Relaxed structures: Sc2InGa2N5

The Ga and In atoms of Sc2InGa2N5 were arranged in different patterns on the sites that they share. All patterns used one cell of 20 atoms with 6 of these sites, and the atoms and the lattice relaxed.

Sc2InGa2N5 (C2/m), relaxed in PBEsol (Quantum ESPRESSO):
{"group": "C2/m", "cell": {"a": 9.742, "b": 4.483, "c": 6.936, "beta": 134.47}, "sites": [["Ga", "4i", 0.1947, 0, 0.091], ["In", "2c", 0, 0, 0.5], ["N", "2d", 0, 0.5, 0.5], ["N", "4i", 0.1043, 0, 0.2862], ["N", "4i", 0.201, 0.5, 0.0878], ["Sc", "4i", 0.0974, 0.5, 0.298]]}

Sc2InGa2N5 (P1), relaxed in PBEsol (Quantum ESPRESSO):
20
Lattice="0.0775 -2.2404 4.9531 4.8752 2.2406 0.0786 -4.7977 4.4815 4.8749" pbc="T T T"
In -0.454 -0.002 1.479
Ga 2.461 -0.009 2.535
Ga 2.461 4.472 2.535
N 2.368 2.25 2.56
Ga 0.523 2.233 3.449
N 0.62 0.008 3.485
N 0.62 4.489 3.485
N -1.358 2.243 4.35
N 3.517 0.002 4.428
Sc -1.396 4.48 4.378
Sc 3.479 2.24 4.456
Sc -3.314 2.24 5.407
N -3.257 4.483 5.395
Sc 1.561 -0.001 5.485
N 1.618 2.243 5.473
In -0.377 2.239 6.432
N -0.448 0.001 6.511
N -0.449 4.482 6.511
N -2.43 2.25 7.434
Ga 0.601 4.474 8.403

Sc2InGa2N5 (P-1), P-1 order with 44% unlike pairs, unstable to distortion according to a learned potential, relaxed in PBEsol (Quantum ESPRESSO):
{"group": "P-1", "cell": {"a": 5.368, "b": 5.43, "c": 8.179, "alpha": 71.93, "beta": 72.59, "gamma": 81.65}, "sites": [["Ga", "1b", 0, 0, 0.5], ["Ga", "1e", 0.5, 0.5, 0], ["Ga", "2i", 0.0034, 0.7966, 0.9032], ["In", "2i", 0.4998, 0.2999, 0.3974], ["N", "2i", 0.2332, 0.0447, 0.6553], ["N", "2i", 0.2376, 0.2472, 0.2433], ["N", "2i", 0.2381, 0.6607, 0.4473], ["N", "2i", 0.2471, 0.8473, 0.0456], ["N", "2i", 0.2512, 0.4475, 0.8656], ["Sc", "2i", 0.0012, 0.597, 0.2934], ["Sc", "2i", 0.4952, 0.9075, 0.1969]]}
